Computed properties of CaPbNb2O6 (Amm2)

This crystal was modelled from CaPbTi2O6 (P4/mmm; itself made from PbTiO3 by substitution) by replacing Ti by Hf, then relaxing it anew from a structure of space group P4mm, then replacing Hf by Nb, then relaxing it anew from a structure of space group Amm2.

How was it computed?
Structure relaxed by PBEsol in the program Quantum ESPRESSO. Relaxed separately: the machine-learned potential MACE-MPA-0.

Computing times, on virtual CPUs of a shared server
Method | k-points | One run
PBEsol (Quantum ESPRESSO) | 9×6×6 | 2.6 min on 4 CPUs
SCAN (VASP) | 9×6×6 | not given
MACE-MPA-0 | n/a | under 1 s on 1 CPU
One run is the wall time to compute the 10-atom cell from scratch, at fixed geometry with those k-points, plus any analysis of its bands, orbitals and charges, which differs between methods.

A machine-learned potential finds that this structure, once disturbed, distorts and gains at least 12 meV per atom. The relaxed crystal lies within 0.1 Å of the higher symmetry Cmmm. In a test of crystals so near a higher symmetry, about one in twenty had stopped over 1 meV per atom short of its minimum. The density of states is a broadened average over interpolated bands, and can be 20% or more from the value at the Fermi level itself. The k-mesh alone can make changes of about 3% in the density of states, so its trend here is hardly resolved.

Where are the atoms?
{"space_group": "Amm2 (No. 38)", "abc_angstrom": [4.048, 7.916, 7.932], "angles": [90, 90, 90], "sites": [["O", "4e", 0.5, 0.1952, 0.0096], ["O", "4d", 0, 0.2504, 0.2603], ["O", "2b", 0.5, 0, 0.3039], ["O", "2b", 0.5, 0, 0.7162], ["Ca", "2a", 0, 0, 0.005], ["Nb", "4e", 0.5, 0.25, 0.2595], ["Pb", "2a", 0, 0, 0.5082]]}

What does the calculation predict?
Method | Formation energy (eV/atom) | Volume per atom (Å³) | Density of states at E_F (states/eV per atom)
PBEsol | −2.473 | 12.71 | 0.32
MACE-MPA-0 | −2.457 | 13.38 | n/a

It has no band gap in PBEsol, and the states at the Fermi level are mainly Nb d.

What is known of its stability?
At 0 K, MACE-MPA-0 finds a vibration that is very soft or unstable.